Cubic Cs2KVI6 from first principles

This crystal was modelled from Cs2KVCl6 (Fm-3m) by replacing Cl by I.

How was it computed?
The geometry is from r2SCAN (VASP, 500 eV cutoff) under symmetry constraints. Values from PBEsol (VASP), the machine-learned potential MACE-MPA-0 and TM (VASP) follow a separate relaxation.

Computing times, on virtual CPUs of a shared Intel Xeon server
Method | k-points | One run
r2SCAN (VASP) | 5×5×5 | not given
r2SCAN (GPAW) | 5×5×5 | 15 min on 8 CPUs
PBEsol (VASP) | 5×5×5 | not given
TM (VASP) | 5×5×5 | not given
MS2 (VASP) | 5×5×5 | not given
MACE-MPA-0 | n/a | under 1 s on 1 CPU
PBEsol+DMFT (w2dynamics) | 4×4×4 | not given
One run is the wall time to compute the 10-atom cell from scratch, at fixed geometry with those k-points, plus any analysis of its bands, orbitals and charges, which differs between methods. DMFT's k-points and times are for primitive cells, which can have fewer atoms, and one run covers its bands and all the iterations of its loop.

A machine-learned potential finds that this structure, once disturbed, distorts and gains at least 8 meV per atom. r2SCAN often misses the gap of magnetic compounds like this one. The formation energy's elemental references include the I2 molecule. TM is Tao and Mo's meta-GGA, which comes from an expansion of the density matrix. The density of states is a broadened average over interpolated bands, and can be 20% or more from the value at the Fermi level itself. The spins were started parallel, and another order may lie lower. A review of the runs doubts the density of states, as the average over energy may be far from the value at the Fermi level itself, and can even change the other way.

Where are the atoms?
Cubic, Fm-3m (No. 225), with a = 12.207 Å
I 24e (0, 0, 0.2724)
K 4a (0, 0, 0)
V 4b (0, 0, 1/2)
Cs 8c (1/4, 1/4, 1/4)

What does the calculation predict?
Formation energy (eV/atom): r2SCAN gives −1.446, PBEsol gives −1.248, MACE-MPA-0 gives −1.244, TM gives −1.337
Spin moment per atom (μB): r2SCAN gives 0.20, PBEsol gives 0.20, TM gives 0.20
Volume per atom (Å³): r2SCAN gives 45.48, PBEsol gives 43.16, MACE-MPA-0 gives 47.78, TM gives 43.21
Density of states at E_F (states/eV per atom): r2SCAN gives 0.78, PBEsol gives 0.74, TM gives 0.75

It has no band gap in r2SCAN, and the states at the Fermi level are mainly V d. The hybrid HSE06 in the program VASP has no result, as it failed a test of convergence. Dynamical mean-field theory (PBEsol+DMFT in w2dynamics; U = 5.8 eV and J = 0.64 eV on V d; a static U of 3 eV on I p) describes the paramagnet at 600 K. Such results depend on U and J, and a gap is typically 0.6 eV off. The paramagnet is an insulator, whose states are 80% V d just below the gap and 87% just above. It has a gap of about 0.6 eV and unscreened d moments of up to 2.2 μB.

What is known of its stability?
At 0 K, MACE-MPA-0 finds almost no stiffness against one strain.